B2NP (Pmma)

The starting structure is that of BN (P6_3/mmc), with 1/2 of the N replaced by P in one ordered arrangement.

VASP relaxed the cell in r2SCAN+D3(BJ), with PBE PAW potentials (B, N, P), a 520 eV cutoff, Gaussian smearing of 0.1 eV. That geometry also served for the hybrid HSE06+D3(BJ) (VASP). A copy was also relaxed with rev-vdW-DF2 (VASP).

Computing times, on virtual CPUs of a shared Intel Xeon server
Method | k-points | One run
r2SCAN+D3(BJ) (VASP) | 4×9×5 | not given
r2SCAN+D3(BJ) (GPAW) | 4×9×5 | 2.1 min on 8 CPUs
rev-vdW-DF2 (VASP) | 4×9×5 | not given
SCAN (VASP) | 4×9×5 | not given
TASK (GPAW) | 4×9×5 | 3.7 min on 2 CPUs
HSEsol (VASP) | 2×5×3 | not given
HSE06+D3(BJ) (VASP) | 6×12×6 | not given
RPA@r2SCAN (VASP) | n/a | not given
One run is the wall time to compute the 8-atom cell from scratch, at fixed geometry with those k-points, plus any analysis of its bands, orbitals and charges, which differs between methods. HSE06+D3(BJ) (VASP) takes its exact exchange from every second k-point along each axis. The RPA's time for a cell covers about twenty starts of its program, on the primitive cell and several k-meshes, which count as one run.

A machine-learned potential finds that this structure, once disturbed, distorts and gains at least 150 meV per atom. The formation energy's elemental references include orthorhombic P.

Property | r2SCAN+D3(BJ) | HSE06+D3(BJ) | rev-vdW-DF2
Band gap (eV) | 0.41 | 0.73 | 0.00
Formation energy (eV/atom) | −0.335 | n/a | −0.293
Volume per atom (Å³) | 12.28 | n/a | 12.05
Bulk modulus (GPa) | n/a | n/a | 94
Harmonic-mean electron mass (m_e) | 0.244 | n/a | n/a

In r2SCAN+D3(BJ) the gap is indirect; the valence edge is mainly P p; the conduction edge is mainly B p.

At 0 K, rev-vdW-DF2 finds no imaginary vibration at the zone centre, though the machine-learned potential PET-MAD-S 1.6+D3(BJ) finds almost no stiffness against one strain. The RPA's numerical error is about 5 meV per atom in a crystal with a clear gap and 15 in one without, or at times three times that, so it doesn't resolve smaller differences. In RPA@r2SCAN (VASP), at the r2SCAN+D3(BJ) geometry, this crystal's formation energy from the elements is −0.257 eV/atom.

The crystal is orthorhombic (Pmma). Its primitive cell in POSCAR format:
B2NP
1.0
6.9297 0 0
0 2.8212 0
0 0 5.0236
B N P
4 2 2
Direct
0.75 0 0.0318
0.25 0 0.9682
0.75 0.5 0.4477
0.25 0.5 0.5523
0.75 0 0.3204
0.25 0 0.6796
0.25 0.5 0.1818
0.75 0.5 0.8182